Crystal record: TiIrPd2Si4 (Pm)

The starting structure is that of TiSi (Pnma), with 1/2 of the Ti replaced by Pd and 1/4 of the Ti replaced by Ir in one ordered arrangement.

Method
VASP relaxed the cell in PBEsol, with PBE PAW potentials (Si, Ti_sv, Pd, Ir), a 450 eV cutoff, Gaussian smearing of 0.1 eV.

Computing times, on virtual CPUs of a shared server
Method | k-points | One run
PBEsol (VASP) | 8×10×7 | 5.2 min on 1 CPU
r2SCAN (VASP) | 8×10×7 | 7.1 min on 2 CPUs
One run is the wall time to compute the 8-atom cell from scratch, at fixed geometry with those k-points, plus any analysis of its bands, orbitals and charges, which differs between methods.

The density of states is a broadened average over interpolated bands, and can be 20% or more from the value at the Fermi level itself.

Structure
The crystal is monoclinic (Pm). Its primitive cell in extended XYZ format, in Å:
8
Lattice="0 5.1908 -0.0021 3.872 0 0 0 -2.6851 -5.6127" pbc="T T T"
Si 1.936 2.745 -3.418
Si 0 -0.341 -2.259
Si 0 -0.827 -5.003
Si 1.936 3.413 -0.603
Ti 1.936 0.717 -0.794
Pd 0 2.387 -1.888
Pd 0 1.911 -4.658
Ir 1.936 0.018 -3.836

Properties
Property | PBEsol
Formation energy (eV/atom) | −0.553
Volume per atom (Å³) | 14.10
Density of states at E_F (states/eV per atom) | 0.28

It has no band gap in PBEsol. The machine-learned potential MACE-MPA-0 has no result, as it relaxes the parent to another structure.